Tetragonal Ta4NbMo5 from first principles

The starting structure is a calculated one from the Alexandria database (agm003647901).

Method
Structure relaxed by r2SCAN in our DFT code. Also run on that structure: the hybrid HSE06 (our DFT code). Relaxed separately: PBEsol (our DFT code) and the machine-learned potential MACE-MPA-0.

Computing times, on virtual CPUs of a shared AMD EPYC server
Method | k-points | One run
r2SCAN (our DFT code) | 10×10×2 | 53 s on 1 CPU
r2SCAN (VASP) | 10×10×2 | not given
PBEsol (our DFT code) | 10×10×2 | 32 s on 1 CPU
TASK (VASP) | 10×10×2 | not given
r2SCAN+D3(BJ)-ATM+SOC (our DFT code) | 10×10×2 | 85 s on 2 CPUs
HSE06 (our DFT code) | 10×10×2 | 45 s on 6 CPUs
HSEsol (our DFT code) | 10×10×2 | 42 s on 6 CPUs
MACE-MPA-0 | n/a | under 1 s on 1 CPU
One run is the wall time to compute the 10-atom cell from scratch, at fixed geometry with those k-points, plus any analysis of its bands, orbitals and charges, which differs between methods.

HSE06 tends to make a metal's bands too wide and its moments too large, so a GGA is often nearer to measurement. The density of states is a broadened average over interpolated bands, and can be 20% or more from the value at the Fermi level itself.

Properties
Property | r2SCAN | HSE06 | PBEsol | MACE-MPA-0
Formation energy (eV/atom) | −0.186 | n/a | −0.180 | −0.177
Volume per atom (Å³) | 16.65 | n/a | 16.32 | 16.90
Bulk modulus (GPa) | n/a | n/a | 244 | 268
Density of states at E_F (states/eV per atom) | 0.68 | 0.61 | 0.66 | n/a
Shear modulus (GPa) | n/a | n/a | 88 | 77
Debye temperature from elasticity (K) | n/a | n/a | 340 | 321
Highest phonon at Γ (cm⁻¹) | n/a | n/a | 255 | 240

It has no band gap in r2SCAN, and the states at the Fermi level are mainly Mo d and Ta d. It has none in HSE06 or HSEsol either.

Stability
At 0 K, PBEsol finds no imaginary vibration at the zone centre.

Structure
The crystal is tetragonal (P4/mmm). Its primitive cell in fractional coordinates:
a, b, c = 3.217, 3.217, 16.087 Å; α, β, γ = 90°, 90°, 90°
Nb 0 0 0
Mo 0.5 0.5 0.5
Mo 0.5 0.5 0.0999
Mo 0.5 0.5 0.9001
Mo 0.5 0.5 0.3
Mo 0.5 0.5 0.7
Ta 0 0 0.2002
Ta 0 0 0.7998
Ta 0 0 0.4
Ta 0 0 0.6